Relaxed structures: HfZrO4

In HfZrO4, one Hf atom in 4 was replaced by Y or Bi. All runs used one cell of 24 atoms, in which the atoms and the lattice relaxed.

Y substituting for Hf in HfZrO4 (P21/m), 1 in 4, relaxed in PBEsol (VASP):
24
Lattice="-5.1474 3.5982 -0.0046 5.1474 3.5982 0.0046 -0.0063 -3.5982 -7.2485" pbc="T T T"
O 0.29 -2.699 -6.361
Hf -1.277 -0.878 -6.388
Hf -1.277 2.677 -6.388
O 0.156 0.9 -6.298
O 2.875 0.9 -6.298
O -2.306 0.9 -6.204
O -0.305 -0.914 -4.551
O -0.305 2.713 -4.551
Zr -3.892 0.9 -4.531
Zr 1.25 0.9 -4.544
O -2.875 2.71 -4.522
O 2.273 2.687 -4.517
O 2.757 0.9 -2.754
O 0.143 4.498 -2.772
O -2.326 0.9 -2.746
O 0.232 0.9 -2.739
Zr -1.29 2.728 -2.71
Zr 3.857 2.67 -2.706
Hf 1.258 0.9 -0.958
O -0.205 2.62 -0.912
O 2.451 2.564 -0.852
O -2.697 2.833 -0.857
Y 1.34 4.498 -0.911
O -0.205 6.376 -0.912

Bi substituting for Hf in HfZrO4 (P21/m), 1 in 4, spin-polarized, relaxed in PBEsol (VASP):
24
Lattice="-5.224 3.6054 0.0002 5.224 3.6054 -0.0002 0.0002 -3.6054 -7.2094" pbc="T T T"
O 0.278 -2.704 -6.3
Hf -1.312 -0.887 -6.292
O 0.177 0.901 -6.257
O 2.924 0.901 -6.256
Hf -1.312 2.689 -6.292
O -2.339 0.901 -6.24
O -0.264 -0.899 -4.518
Zr -3.895 0.901 -4.545
Zr 1.324 0.901 -4.48
O -2.874 2.707 -4.527
O -0.264 2.701 -4.518
O 2.35 2.701 -4.527
O -2.321 0.901 -2.763
O 2.865 0.901 -2.763
O 0.191 4.507 -2.761
O 0.284 0.901 -2.71
Zr -1.301 2.718 -2.722
Zr 3.923 2.69 -2.722
Hf 1.227 0.901 -0.895
O -0.298 2.599 -0.89
O 2.408 2.592 -0.875
O -2.816 2.816 -0.875
Bi 1.343 4.507 -0.893
O -0.298 6.414 -0.89
